Relaxed structures: NiMnSb

In NiMnSb, every Mn atom was replaced by Ti or Zn. Each began in the structure of NiMnSb, and the atoms and the lattice relaxed within its symmetry.

NiMnSb (F-43m), spin-polarized, relaxed in PW91 (SIESTA):
{"group": "F-43m", "cell": {"a": 5.93}, "sites": [["Mn", "4d", 0.25, 0.25, 0.75], ["Ni", "4a", 0, 0, 0], ["Sb", "4c", 0.25, 0.25, 0.25]]}

NiTiSb (F-43m), relaxed in PBEsol (VASP):
{"group": "F-43m", "cell": {"a": 5.874}, "sites": [["Ni", "4a", 0, 0, 0], ["Sb", "4c", 0.25, 0.25, 0.25], ["Ti", "4d", 0.25, 0.25, 0.75]]}

NiTiSb (F-43m), relaxed in LDA (GPAW):
{"group": "F-43m", "cell": {"a": 5.811}, "sites": [["Ni", "4a", 0, 0, 0], ["Sb", "4c", 0.25, 0.25, 0.25], ["Ti", "4d", 0.25, 0.25, 0.75]]}

NiTiSb (F-43m), relaxed in PW91 (SIESTA):
{"group": "F-43m", "cell": {"a": 5.965}, "sites": [["Ni", "4a", 0, 0, 0], ["Sb", "4c", 0.25, 0.25, 0.25], ["Ti", "4d", 0.25, 0.25, 0.75]]}

NiZnSb (F-43m), relaxed in PBEsol (VASP):
{"group": "F-43m", "cell": {"a": 5.858}, "sites": [["Ni", "4a", 0, 0, 0], ["Sb", "4c", 0.25, 0.25, 0.25], ["Zn", "4d", 0.25, 0.25, 0.75]]}

NiZnSb (F-43m), relaxed in LDA (GPAW):
{"group": "F-43m", "cell": {"a": 5.781}, "sites": [["Ni", "4a", 0, 0, 0], ["Sb", "4c", 0.25, 0.25, 0.25], ["Zn", "4d", 0.25, 0.25, 0.75]]}

NiZnSb (F-43m), relaxed in PW91 (SIESTA):
{"group": "F-43m", "cell": {"a": 5.972}, "sites": [["Ni", "4a", 0, 0, 0], ["Sb", "4c", 0.25, 0.25, 0.25], ["Zn", "4d", 0.25, 0.25, 0.75]]}

NiTiSb (F-43m), held on the lattice of NiMnSb, spin-polarized, relaxed in PBEsol (VASP):
{"group": "F-43m", "cell": {"a": 5.82}, "sites": [["Ni", "4a", 0, 0, 0], ["Sb", "4c", 0.25, 0.25, 0.25], ["Ti", "4d", 0.25, 0.25, 0.75]]}

NiTiSb (F-43m), held on the lattice of NiMnSb, spin-polarized, relaxed in LDA (GPAW):
{"group": "F-43m", "cell": {"a": 5.742}, "sites": [["Ni", "4a", 0, 0, 0], ["Sb", "4c", 0.25, 0.25, 0.25], ["Ti", "4d", 0.25, 0.25, 0.75]]}

NiTiSb (F-43m), held on the lattice of NiMnSb, spin-polarized, relaxed in r2SCAN (VASP):
{"group": "F-43m", "cell": {"a": 5.892}, "sites": [["Ni", "4a", 0, 0, 0], ["Sb", "4c", 0.25, 0.25, 0.25], ["Ti", "4d", 0.25, 0.25, 0.75]]}

NiTiSb (F-43m), held on the lattice of NiMnSb, spin-polarized, relaxed in PW91 (SIESTA):
{"group": "F-43m", "cell": {"a": 5.93}, "sites": [["Ni", "4a", 0, 0, 0], ["Sb", "4c", 0.25, 0.25, 0.25], ["Ti", "4d", 0.25, 0.25, 0.75]]}
